Relaxed structures: InAuZrTe3

In InAuZrTe3, one In atom in 6 was replaced by Zn or Hg. All runs used one cell of 36 atoms, in which the atoms and the lattice relaxed.

InAuZrTe3 (P-1), relaxed in PBEsol:
{"group": "P-1", "cell": {"a": 4.046, "b": 8.711, "c": 9.929, "alpha": 70.72, "beta": 89.79, "gamma": 89.82}, "sites": [["Au", "2i", 0.2516, 0.0827, 0.8962], ["In", "2i", 0.2529, 0.2392, 0.2444], ["Te", "2i", 0.2485, 0.5508, 0.6341], ["Te", "2i", 0.2505, 0.7322, 0.027], ["Te", "2i", 0.2506, 0.0863, 0.6206], ["Zr", "2i", 0.2497, 0.7067, 0.3187]]}

InAuZrTe3 (P-1), relaxed in r2SCAN (doubtful: it relaxed to a cell whose proportions differ from the given one's by over 8%):
{"group": "P-1", "cell": {"a": 4.147, "b": 8.605, "c": 10.611, "alpha": 69.72, "beta": 89.98, "gamma": 89.88}, "sites": [["Au", "2i", 0.2523, 0.0861, 0.8929], ["In", "2i", 0.2523, 0.2751, 0.2172], ["Te", "2i", 0.2486, 0.727, 0.0476], ["Te", "2i", 0.2494, 0.556, 0.6246], ["Te", "2i", 0.2517, 0.0706, 0.6418], ["Zr", "2i", 0.2494, 0.7086, 0.3212]]}

Hg substituting for In in InAuZrTe3 (P-1), 1 in 6, relaxed in PBEsol:
36
Lattice="8.7072 -4.0384 0.1921 -3.5221 4.0249 9.336 -8.7035 -8.0683 -0.1769" pbc="T T T"
Te -6.513 -7.049 0.145
Te 2.236 -7.079 0.317
Te 2.189 -3.036 0.325
Au 0.32 -9.082 1.019
Au 0.353 -5.048 0.995
Au 0.34 -1.007 0.996
In -2.937 -7.066 2.223
In -2.957 -3.013 2.207
In 5.764 -3.009 2.409
Zr -7.284 -7.057 2.864
Zr 1.438 -7.065 3.044
Zr 1.416 -3.024 3.042
Te -5.179 -5.046 3.331
Te -0.592 -5.056 3.546
Te 3.517 -5.034 3.521
Te 3.508 -1.009 3.521
Te -0.578 -9.075 3.579
Te -0.602 -1.008 3.551
Te -7.015 -7.054 5.814
Te -2.924 -7.084 5.825
Te -7.003 -3.054 5.797
Te -2.905 -3.028 5.825
Te -2.941 1.007 5.824
Te 1.663 -3.045 6.006
Zr -4.923 -5.058 6.29
Zr -4.943 -1.019 6.287
Zr 3.75 -1.015 6.476
Hg -9.214 -5.058 7.004
In -0.541 -5.137 7.116
In -0.544 -0.972 7.12
Au -3.88 -7.069 8.363
Au -3.863 -3.039 8.366
Au -3.904 1.002 8.359
Te -5.756 -5.044 9.002
Te -5.76 -1.032 9.009
Te 2.937 -1.009 9.2

Hg substituting for In in InAuZrTe3 (P-1), 1 in 6, relaxed in r2SCAN:
36
Lattice="8.6505 -4.1257 0.0078 -3.7139 4.1035 9.9316 -8.6497 -8.2477 0.0202" pbc="T T T"
Te -6.478 -7.213 0.503
Te 2.196 -7.236 0.485
Te 2.156 -3.119 0.489
Au 0.315 -9.29 1.078
Au 0.345 -5.175 1.075
Au 0.355 -1.04 1.069
In -3.239 -3.078 2.148
In -3.23 -7.221 2.158
In 5.421 -3.078 2.163
Zr -7.341 -7.212 3.215
Zr 1.318 -7.222 3.203
Zr 1.3 -3.098 3.204
Te -0.722 -9.277 3.588
Te -0.729 -5.17 3.571
Te -0.732 -1.031 3.561
Te -5.234 -5.158 3.74
Te 3.411 -5.151 3.735
Te 3.406 -1.039 3.728
Te -7.085 -7.229 6.212
Te -7.079 -3.115 6.189
Te 1.523 -3.111 6.223
Te -2.995 -7.232 6.4
Te -2.973 -3.101 6.414
Te -3.006 1.005 6.385
Zr -5.025 -1.051 6.748
Zr 3.627 -1.048 6.743
Zr -5.01 -5.172 6.764
In -0.489 -0.953 7.741
In -0.489 -5.314 7.756
Hg -9.179 -5.183 7.873
Au -4.042 -7.224 8.898
Au -4.048 -3.104 8.903
Au -4.064 1.024 8.88
Te -5.884 -5.164 9.479
Te -5.899 -1.047 9.477
Te 2.759 -1.03 9.472
